Relaxed structures: Mo2Sb3

In Mo2Sb3, a fraction x of the Mo atoms was replaced by W. Every composition used one cell of 10 atoms with 4 of these sites, and the atoms and the lattice relaxed.

Mo2Sb3 (C2/m), relaxed in PBEsol (VASP):
{"group": "C2/m", "cell": {"a": 14.467, "b": 3.352, "c": 10.387, "beta": 125.01}, "sites": [["Mo", "4i", 0.1566, 0, 0.3784], ["Mo", "4i", 0.2436, 0.5, 0.8808], ["Sb", "4i", 0.0757, 0, 0.8085], ["Sb", "4i", 0.1144, 0.5, 0.1393], ["Sb", "4i", 0.127, 0.5, 0.5567]]}

Mo2Sb3 (C2/m), relaxed in SOGGA (VASP):
{"group": "C2/m", "cell": {"a": 14.408, "b": 3.327, "c": 10.34, "beta": 124.92}, "sites": [["Mo", "4i", 0.1568, 0, 0.3783], ["Mo", "4i", 0.2435, 0.5, 0.8808], ["Sb", "4i", 0.0748, 0, 0.808], ["Sb", "4i", 0.1142, 0.5, 0.1387], ["Sb", "4i", 0.1262, 0.5, 0.557]]}

Mo3WSb6 (Cm), relaxed in PBEsol (VASP):
{"group": "Cm", "cell": {"a": 14.536, "b": 3.347, "c": 10.438, "beta": 125.49}, "sites": [["Mo", "2a", 0.2433, 0.5, 0.881], ["Mo", "2a", 0.2566, 0, 0.1187], ["Mo", "2a", 0.3419, 0.5, 0.6177], ["Sb", "2a", 0.0753, 0, 0.809], ["Sb", "2a", 0.1149, 0.5, 0.1396], ["Sb", "2a", 0.1264, 0.5, 0.5582], ["Sb", "2a", 0.3737, 0, 0.4421], ["Sb", "2a", 0.3845, 0, 0.8593], ["Sb", "2a", 0.4246, 0.5, 0.1914], ["W", "2a", 0.1587, 0, 0.3829]]}

Mo3WSb6 (Cm), relaxed in SOGGA (VASP):
{"group": "Cm", "cell": {"a": 14.476, "b": 3.322, "c": 10.391, "beta": 125.37}, "sites": [["Mo", "2a", 0.1581, 0, 0.3819], ["Mo", "2a", 0.2433, 0.5, 0.8813], ["Mo", "2a", 0.2568, 0, 0.1188], ["Sb", "2a", 0.0745, 0, 0.8082], ["Sb", "2a", 0.1153, 0.5, 0.1401], ["Sb", "2a", 0.1256, 0.5, 0.5581], ["Sb", "2a", 0.3741, 0, 0.4413], ["Sb", "2a", 0.3855, 0, 0.8613], ["Sb", "2a", 0.4256, 0.5, 0.1913], ["W", "2a", 0.3412, 0.5, 0.6175]]}

MoWSb3 (Cm), relaxed in PBEsol (VASP):
{"group": "Cm", "cell": {"a": 14.596, "b": 3.342, "c": 10.47, "beta": 125.67}, "sites": [["Mo", "2a", 0.1585, 0, 0.3831], ["Mo", "2a", 0.2432, 0.5, 0.8837], ["Sb", "2a", 0.0744, 0, 0.807], ["Sb", "2a", 0.1152, 0.5, 0.1404], ["Sb", "2a", 0.1277, 0.5, 0.5597], ["Sb", "2a", 0.3729, 0, 0.4408], ["Sb", "2a", 0.3841, 0, 0.8591], ["Sb", "2a", 0.4261, 0.5, 0.193], ["W", "2a", 0.2569, 0, 0.1175], ["W", "2a", 0.341, 0.5, 0.6158]]}

MoWSb3 (Cm), relaxed in SOGGA (VASP):
{"group": "Cm", "cell": {"a": 14.532, "b": 3.317, "c": 10.419, "beta": 125.53}, "sites": [["Mo", "2a", 0.1585, 0, 0.3825], ["Mo", "2a", 0.2433, 0.5, 0.8835], ["Sb", "2a", 0.0736, 0, 0.8068], ["Sb", "2a", 0.1148, 0.5, 0.1399], ["Sb", "2a", 0.1269, 0.5, 0.5597], ["Sb", "2a", 0.3736, 0, 0.4406], ["Sb", "2a", 0.3845, 0, 0.86], ["Sb", "2a", 0.4269, 0.5, 0.1931], ["W", "2a", 0.257, 0, 0.1175], ["W", "2a", 0.341, 0.5, 0.6164]]}

MoW3Sb6 (Cm), relaxed in PBEsol (VASP):
{"group": "Cm", "cell": {"a": 14.683, "b": 3.336, "c": 10.54, "beta": 126.21}, "sites": [["Mo", "2a", 0.2429, 0.5, 0.8842], ["Sb", "2a", 0.0737, 0, 0.8072], ["Sb", "2a", 0.116, 0.5, 0.1407], ["Sb", "2a", 0.1271, 0.5, 0.5617], ["Sb", "2a", 0.3734, 0, 0.4391], ["Sb", "2a", 0.3828, 0, 0.8578], ["Sb", "2a", 0.4267, 0.5, 0.1931], ["W", "2a", 0.1609, 0, 0.3885], ["W", "2a", 0.2573, 0, 0.1167], ["W", "2a", 0.3391, 0.5, 0.611]]}

MoW3Sb6 (Cm), relaxed in SOGGA (VASP):
{"group": "Cm", "cell": {"a": 14.623, "b": 3.31, "c": 10.493, "beta": 126.1}, "sites": [["Mo", "2a", 0.2571, 0, 0.1158], ["Sb", "2a", 0.0726, 0, 0.8067], ["Sb", "2a", 0.1169, 0.5, 0.1415], ["Sb", "2a", 0.126, 0.5, 0.5612], ["Sb", "2a", 0.3734, 0, 0.438], ["Sb", "2a", 0.3845, 0, 0.86], ["Sb", "2a", 0.427, 0.5, 0.1931], ["W", "2a", 0.1606, 0, 0.3881], ["W", "2a", 0.2427, 0.5, 0.8834], ["W", "2a", 0.3393, 0.5, 0.6123]]}

W2Sb3 (C2/m), relaxed in PBEsol (VASP):
{"group": "C2/m", "cell": {"a": 14.72, "b": 3.337, "c": 10.549, "beta": 126.27}, "sites": [["Sb", "4i", 0.0724, 0, 0.8053], ["Sb", "4i", 0.1168, 0.5, 0.1419], ["Sb", "4i", 0.1274, 0.5, 0.5621], ["W", "4i", 0.1613, 0, 0.3896], ["W", "4i", 0.2427, 0.5, 0.8856]]}

W2Sb3 (C2/m), relaxed in SOGGA (VASP):
{"group": "C2/m", "cell": {"a": 14.665, "b": 3.311, "c": 10.508, "beta": 126.18}, "sites": [["Sb", "4i", 0.0717, 0, 0.8053], ["Sb", "4i", 0.1164, 0.5, 0.1413], ["Sb", "4i", 0.1269, 0.5, 0.5622], ["W", "4i", 0.161, 0, 0.3886], ["W", "4i", 0.2428, 0.5, 0.8855]]}
